Crystal record: TiMoPt2Al4 (Pmmm)

The starting structure is that of TiMoAl6 (P4/mmm), with 1/3 of the Al replaced by Pt in one ordered arrangement.

Structure relaxed by r2SCAN in our DFT code. Relaxed separately: the hybrid HSE06 (our DFT code), PBEsol (our DFT code) and the machine-learned potential PET-OMAD-S.

Computing times, on virtual CPUs of a shared AMD EPYC server
Method | k-points | One run
r2SCAN (our DFT code) | 11×10×5 | 64 s on 1 CPU
r2SCAN (VASP) | 11×10×5 | not given
PBEsol (our DFT code) | 11×10×5 | 42 s on 1 CPU
r2SCAN+SOC (our DFT code) | 11×10×5 | 63 s on 2 CPUs
HSE06 (our DFT code) | 9×8×4 | 60 s on 4 CPUs
HSEsol (our DFT code) | 9×8×4 | 51 s on 4 CPUs
PET-OMAD-S | n/a | under 1 s on 1 CPU
PBEsol+DMFT (w2dynamics) | 10×8×4 | not given
One run is the wall time to compute the 8-atom cell from scratch, at fixed geometry with those k-points, plus any analysis of its bands, orbitals and charges, which differs between methods. DMFT's k-points and times are for primitive cells, which can have fewer atoms, and one run covers its bands and all the iterations of its loop.

HSE06 tends to make a metal's bands too wide and its moments too large, so a GGA is often nearer to measurement. The density of states is a broadened average over interpolated bands, and can be 20% or more from the value at the Fermi level itself.

data_TiMoPt2Al4
_symmetry_space_group_name_H-M 'Pmmm'
_symmetry_Int_Tables_number 47
_cell_length_a 3.514
_cell_length_b 4.009
_cell_length_c 8.482
_cell_angle_alpha 90
_cell_angle_beta 90
_cell_angle_gamma 90
loop_
_atom_site_label
_atom_site_fract_x
_atom_site_fract_y
_atom_site_fract_z
Al1 0.5 0.5 0
Al2 0 0 0.5
Al3 0.5 0 0.2396
Ti1 0.5 0.5 0.5
Mo1 0 0 0
Pt1 0 0.5 0.2641

Property | r2SCAN | HSE06 | PBEsol | PET-OMAD-S
Formation energy (eV/atom) | −0.643 | −0.681 | −0.600 | −0.623
Volume per atom (Å³) | 14.94 | 14.92 | 14.78 | 14.70
Bulk modulus (GPa) | n/a | n/a | 171 | 166
Density of states at E_F (states/eV per atom) | 0.67 | 0.44 | 0.72 | n/a
Shear modulus (GPa) | n/a | n/a | 57 | 63
Debye temperature from elasticity (K) | n/a | n/a | 343 | 358
Highest phonon at Γ (cm⁻¹) | n/a | n/a | 398 | 397

It has no band gap in r2SCAN, and the states at the Fermi level are mainly Mo d and Ti d. It has none in HSE06 or HSEsol either. Local-orbital vdW-DF2 in the program SIESTA disagrees on the volume per atom, giving 16.29 Å³. The force field EAM has no result, as it relaxes the crystal to another structure. Dynamical mean-field theory (PBEsol+DMFT in w2dynamics; U = 3.2 eV and J = 0.53 eV on Mo d; U = 3.7 eV and J = 0.57 eV on Ti d) describes the paramagnet at 600 K. Such results depend on U and J. The paramagnet is a Fermi liquid. It has a mass enhancement of 1.2 and no large unscreened d moment.

At 0 K, PBEsol finds an imaginary vibration in a supercell of 192 atoms, which may only come from too few k-points.